Relaxed structures: Al4GeO8

Films of Al4GeO8 with (001) faces were cut to different thicknesses. Each has the bulk's composition, and bare surfaces. Indices refer to the conventional cell of the ordered crystal (C2/m). The in-plane lattice was held at the bulk's, and all atoms relaxed.

Al4GeO8 (C2/m), relaxed in PBE (VASP):
{"group": "C2/m", "cell": {"a": 11.84, "b": 2.946, "c": 9.234, "beta": 124.47}, "sites": [["Al", "4i", 0.037, 0.5, 0.7134], ["Al", "4i", 0.2396, 0, 0.6361], ["Ge", "2a", 0, 0, 0], ["O", "4i", 0.0616, 0.5, 0.9223], ["O", "4i", 0.1069, 0, 0.6903], ["O", "4i", 0.1446, 0.5, 0.4605], ["O", "4i", 0.1657, 0, 0.2211]]}

The (001) surface of Al4GeO8 (C2/m), 7.6 Å film, relaxed in PBE (VASP):
13
Lattice="2.9461 0 0 -1.4731 5.9193 0 0 0 20.011" pbc="T T F"
O 1.473 5.372 6.612
O 0 2.702 7.176
Al 1.473 3.801 7.336
Al 0 0.86 7.638
O 1.473 0.749 8.669
O 1.473 4.335 9.12
Ge 0 5.23 10.006
O 0 0.207 10.891
O 0 3.792 11.342
Al 1.473 3.682 12.373
Al 0 0.741 12.675
O 1.473 1.839 12.835
O 1.473 5.089 13.399

The (001) surface of Al4GeO8 (C2/m), 15.2 Å film, relaxed in PBE (VASP):
26
Lattice="2.9461 0 0 -1.4731 5.9193 0 0 0 27.6236" pbc="T T F"
O 1.473 5.364 6.593
O 0 2.732 7.175
Al 1.473 3.82 7.364
Al 0 0.882 7.571
O 1.473 0.771 8.577
O 1.473 4.355 9.176
Ge 0 5.339 9.994
O 0 0.451 10.705
O 0 4.381 11.614
Al 0 1.276 12.257
O 1.473 2.216 12.412
Al 1.473 4.078 12.735
O 1.473 5.909 13.528
O 0 3.863 14.096
Al 0 5.693 14.888
O 1.473 1.636 15.211
Al 0 2.576 15.367
O 1.473 5.391 16.009
O 0 3.401 16.919
Ge 1.473 4.433 17.63
O 0 5.417 18.447
O 1.473 3.082 19.047
Al 0 2.971 20.053
Al 1.473 0.032 20.26
O 0 1.12 20.449
O 0 4.408 21.031

The (001) surface of Al4GeO8 (C2/m), 22.8 Å film, relaxed in PBE (VASP):
39
Lattice="2.9461 0 0 -1.4731 5.9193 0 0 0 35.2361" pbc="T T F"
O 1.473 5.355 6.589
O 0 2.725 7.172
Al 1.473 3.813 7.362
Al 0 0.874 7.564
O 1.473 0.764 8.569
O 1.473 4.349 9.176
Ge 0 5.337 9.99
O 0 0.455 10.694
O 0 4.389 11.616
Al 0 1.293 12.238
O 1.473 2.226 12.403
Al 1.473 4.081 12.739
O 0 0.012 13.511
O 0 3.87 14.096
Al 0 5.723 14.851
O 1.473 1.668 15.247
Al 0 2.621 15.418
O 1.473 5.359 15.94
O 0 3.413 17.014
Ge 1.473 4.541 17.618
O 0 5.67 18.222
O 1.473 3.724 19.296
Al 1.473 0.542 19.818
O 0 1.496 19.989
Al 0 3.36 20.385
O 0 5.213 21.14
O 1.473 3.152 21.725
Al 1.473 5.002 22.497
O 0 0.937 22.834
Al 1.473 1.87 22.998
O 0 4.694 23.62
O 1.473 2.708 24.542
Ge 0 3.746 25.246
O 1.473 4.734 26.06
O 0 2.4 26.667
Al 1.473 2.289 27.672
Al 1.473 5.27 27.874
O 1.473 0.438 28.064
O 1.473 3.728 28.648
